Relaxed structures: Sr2IrPt3Ge4

In Sr2IrPt3Ge4, one Sr atom in 6 was replaced by Ba or La. All runs used one cell of 30 atoms, in which the atoms and the lattice relaxed.

Sr2IrPt3Ge4 (C222), relaxed in r2SCAN:
{"group": "C222", "cell": {"a": 6.064, "b": 6.069, "c": 10.464}, "sites": [["Ge", "2c", 0, 0.5, 0.5], ["Ge", "2d", 0, 0, 0.5], ["Ge", "4k", 0.25, 0.25, 0.8702], ["Ir", "2a", 0, 0, 0], ["Pt", "2b", 0, 0.5, 0], ["Pt", "4k", 0.25, 0.25, 0.6275], ["Sr", "4k", 0.25, 0.25, 0.2541]]}

Sr2IrPt3Ge4 (C222), relaxed in PBEsol:
{"group": "C222", "cell": {"a": 6.01, "b": 6.012, "c": 10.459}, "sites": [["Ge", "2c", 0, 0.5, 0.5], ["Ge", "2d", 0, 0, 0.5], ["Ge", "4k", 0.25, 0.25, 0.131], ["Ir", "2a", 0, 0, 0], ["Pt", "2b", 0, 0.5, 0], ["Pt", "4k", 0.25, 0.25, 0.3709], ["Sr", "4k", 0.25, 0.25, 0.7461]]}

Sr2IrPt3Ge4 (C222), relaxed in HSE06:
{"group": "C222", "cell": {"a": 6.025, "b": 6.03, "c": 10.523}, "sites": [["Ge", "2c", 0, 0.5, 0.5], ["Ge", "2d", 0, 0, 0.5], ["Ge", "4k", 0.25, 0.25, 0.1304], ["Ir", "2a", 0, 0, 0], ["Pt", "2b", 0, 0.5, 0], ["Pt", "4k", 0.25, 0.25, 0.3719], ["Sr", "4k", 0.25, 0.25, 0.745]]}

Sr2IrPt3Ge4 (C222), relaxed in HSE03:
{"group": "C222", "cell": {"a": 6.034, "b": 6.038, "c": 10.529}, "sites": [["Ge", "2c", 0, 0.5, 0.5], ["Ge", "2d", 0, 0, 0.5], ["Ge", "4k", 0.25, 0.25, 0.1302], ["Ir", "2a", 0, 0, 0], ["Pt", "2b", 0, 0.5, 0], ["Pt", "4k", 0.25, 0.25, 0.3717], ["Sr", "4k", 0.25, 0.25, 0.7454]]}

Ba substituting for Sr in Sr2IrPt3Ge4 (C222), 1 in 6, relaxed in r2SCAN:
30
Lattice="-4.3127 4.3118 0 -8.6218 -4.308 0 0 0 10.4777" pbc="T T T"
Ge -10.779 0.003 1.318
Ge -6.454 0.014 1.341
Ge -2.169 -0.012 1.341
Ba -8.622 -2.153 2.677
Sr -8.625 2.155 2.663
Sr -4.311 2.159 2.663
Pt -6.439 0.029 3.916
Pt -2.184 -0.027 3.916
Pt -10.779 0.003 3.95
Ge -6.442 -2.14 5.254
Ge -8.609 0.027 5.252
Ge -4.312 0.001 5.261
Ge -2.181 2.143 5.254
Ge -6.468 2.157 5.262
Ge -4.327 4.288 5.252
Pt -8.622 -2.153 6.547
Pt -4.304 -2.148 6.59
Pt -4.319 2.151 6.59
Sr -10.779 0.003 7.811
Sr -6.471 -0.002 7.818
Sr -2.152 0.004 7.818
Ge -8.622 -2.153 9.12
Ge -4.3 -2.144 9.114
Ge -4.323 2.146 9.114
Pt -6.451 -2.146 10.453
Ir -8.616 0.017 10.453
Ir -4.312 0.001 10.473
Pt -2.172 2.149 10.453
Pt -6.468 2.157 10.473
Ir -4.32 4.297 10.453

Ba substituting for Sr in Sr2IrPt3Ge4 (C222), 1 in 6, relaxed in PBEsol:
30
Lattice="-4.2664 4.2652 0 -8.5461 -4.2785 0 0 0 10.4641" pbc="T T T"
Ge -10.677 -0.011 1.341
Ge -6.397 0.002 1.356
Ge -2.145 -0.011 1.356
Ba -8.544 -2.144 2.674
Sr -4.273 -2.14 2.657
Sr -4.269 2.131 2.657
Pt -10.677 -0.011 3.911
Pt -6.38 0.018 3.891
Pt -2.161 -0.027 3.891
Ge -6.388 -2.132 5.243
Ge -8.531 0.011 5.24
Ge -2.153 2.123 5.243
Ge -4.277 4.245 5.24
Ge -4.271 -0.004 5.253
Ge -6.404 2.128 5.253
Pt -8.544 -2.144 6.562
Pt -4.268 -2.136 6.596
Pt -4.273 2.127 6.596
Sr -10.677 -0.011 7.804
Sr -6.41 -0.01 7.81
Sr -2.132 0.001 7.81
Ge -8.544 -2.144 9.095
Ge -4.264 -2.13 9.09
Ge -4.278 2.121 9.09
Pt -6.395 -2.137 10.443
Ir -8.536 0.004 10.443
Pt -2.146 2.128 10.443
Ir -4.272 4.253 10.443
Ir -4.271 -0.004 10.461
Pt -6.404 2.128 10.461

Ba substituting for Sr in Sr2IrPt3Ge4 (C222), 1 in 6, relaxed in HSE06:
30
Lattice="-4.2767 4.2763 0 -8.5634 -4.2864 0 0 0 10.5428" pbc="T T T"
Ge -10.7 -0.008 1.342
Ge -6.411 0.003 1.357
Ge -2.149 -0.01 1.357
Ba -8.562 -2.147 2.707
Sr -8.559 2.132 2.688
Sr -4.278 2.138 2.688
Pt -6.391 0.023 3.93
Pt -2.17 -0.03 3.93
Pt -10.7 -0.008 3.969
Ge -6.397 -2.13 5.283
Ge -8.544 0.018 5.281
Ge -4.28 -0.003 5.296
Ge -6.418 2.135 5.296
Ge -2.163 2.123 5.283
Ge -4.293 4.252 5.281
Pt -8.562 -2.147 6.592
Pt -4.276 -2.138 6.64
Pt -4.284 2.132 6.64
Sr -10.7 -0.008 7.848
Sr -6.424 -0.009 7.858
Sr -2.136 0.002 7.858
Ge -8.562 -2.147 9.168
Ge -4.273 -2.135 9.161
Ge -4.287 2.128 9.161
Pt -6.409 -2.141 10.52
Ir -8.555 0.006 10.52
Ir -4.28 -0.003 10.538
Pt -6.418 2.135 10.537
Pt -2.151 2.134 10.52
Ir -4.281 4.264 10.52

La substituting for Sr in Sr2IrPt3Ge4 (C222), 1 in 6, relaxed in r2SCAN:
30
Lattice="-4.303 4.2999 0 -8.5924 -4.2862 0 0 0 10.4192" pbc="T T T"
Ir -8.587 -4.276 0.007
Pt -6.452 -2.15 0.003
Pt -10.737 -2.127 0.003
Ir -8.602 -0.001 0.007
Ir -4.298 0.005 0.004
Pt -6.45 2.155 0.004
Ge -6.455 -0.004 1.347
Ge -2.142 0.013 1.347
Ge -10.746 0.011 1.365
Sr -4.29 -2.136 2.645
Sr -4.307 2.145 2.645
La -8.595 -2.139 2.693
Pt -10.746 0.011 3.876
Pt -6.458 -0.006 3.871
Pt -2.138 0.015 3.871
Ge -6.43 -2.143 5.214
Ge -8.597 0.024 5.209
Ge -4.298 0.005 5.197
Ge -6.45 2.155 5.197
Ge -2.167 2.152 5.214
Ge -4.303 4.285 5.209
Pt -8.595 -2.139 6.502
Pt -4.288 -2.137 6.541
Pt -4.309 2.146 6.541
Sr -10.746 0.011 7.769
Sr -6.449 0.005 7.773
Sr -2.148 0.004 7.773
Ge -8.595 -2.139 9.056
Ge -8.603 2.154 9.075
Ge -4.297 2.155 9.075

La substituting for Sr in Sr2IrPt3Ge4 (C222), 1 in 6, relaxed in PBEsol:
30
Lattice="-4.2596 4.2564 0 -8.5142 -4.2513 0 0 0 10.4184" pbc="T T T"
Ir -8.509 -4.241 0.008
Pt -10.637 -2.114 0.005
Pt -6.393 -2.134 0.005
Ir -8.521 -0.007 0.008
Ir -4.258 0.002 0.003
Pt -6.388 2.13 0.002
Ge -10.645 0.004 1.377
Ge -6.394 -0.007 1.36
Ge -2.122 0.011 1.36
Sr -4.252 -2.12 2.643
Sr -4.264 2.123 2.643
La -8.515 -2.124 2.685
Pt -10.645 0.004 3.859
Pt -6.398 -0.011 3.853
Pt -2.118 0.014 3.853
Ge -6.374 -2.127 5.213
Ge -8.517 0.016 5.208
Ge -4.258 0.002 5.196
Ge -6.388 2.13 5.196
Ge -2.142 2.131 5.213
Ge -4.259 4.244 5.208
Pt -8.515 -2.124 6.524
Pt -4.249 -2.12 6.557
Pt -4.266 2.123 6.557
Sr -10.645 0.004 7.772
Sr -6.388 0.001 7.775
Sr -2.128 0.003 7.775
Ge -8.515 -2.124 9.042
Ge -8.521 2.127 9.06
Ge -4.255 2.133 9.06

La substituting for Sr in Sr2IrPt3Ge4 (C222), 1 in 6, relaxed in HSE06:
30
Lattice="-4.2666 4.2633 0 -8.5338 -4.2639 0 0 0 10.4903" pbc="T T T"
Ir -8.524 -4.249 0.007
Pt -10.657 -2.119 0.002
Pt -6.411 -2.145 0.002
Ir -8.544 -0.015 0.007
Ir -4.267 0 0.005
Pt -6.4 2.131 0.006
Ge -10.667 0 1.395
Ge -6.415 -0.017 1.362
Ge -2.119 0.016 1.362
La -8.534 -2.132 2.729
Sr -4.262 -2.126 2.668
Sr -4.272 2.126 2.668
Pt -10.667 0 3.904
Pt -6.407 -0.009 3.883
Pt -2.127 0.009 3.883
Ge -6.38 -2.129 5.246
Ge -8.53 0.021 5.242
Ge -4.267 0 5.231
Ge -6.4 2.131 5.231
Ge -2.154 2.129 5.246
Ge -4.271 4.242 5.242
Pt -8.534 -2.132 6.54
Pt -4.257 -2.123 6.6
Pt -4.277 2.123 6.6
Sr -10.667 0 7.808
Sr -6.403 -0.003 7.822
Sr -2.131 0.003 7.822
Ge -8.534 -2.132 9.1
Ge -8.541 2.123 9.133
Ge -4.259 2.14 9.133

La substituting for Sr in Sr2IrPt3Ge4 (C222), 1 in 6, relaxed in HSE03:
30
Lattice="-4.2739 4.2706 0 -8.5484 -4.2712 0 0 0 10.4894" pbc="T T T"
Ir -8.54 -4.257 0.007
Pt -10.675 -2.123 0.003
Pt -6.422 -2.149 0.003
Ir -8.557 -0.014 0.007
Ir -4.274 0 0.005
Pt -6.411 2.135 0.005
Ge -10.685 0 1.391
Ge -6.425 -0.016 1.361
Ge -2.124 0.016 1.361
La -8.548 -2.136 2.723
Sr -4.269 -2.129 2.664
Sr -4.279 2.129 2.664
Pt -10.685 0 3.901
Pt -6.419 -0.01 3.883
Pt -2.129 0.01 3.883
Ge -6.393 -2.134 5.246
Ge -8.545 0.019 5.242
Ge -4.274 0 5.231
Ge -6.411 2.135 5.231
Ge -2.155 2.134 5.246
Ge -4.277 4.251 5.242
Pt -8.548 -2.136 6.544
Pt -4.265 -2.127 6.598
Pt -4.284 2.127 6.598
Sr -10.685 0 7.813
Sr -6.413 -0.003 7.825
Sr -2.135 0.003 7.825
Ge -8.548 -2.136 9.103
Ge -8.555 2.127 9.134
Ge -4.267 2.143 9.134
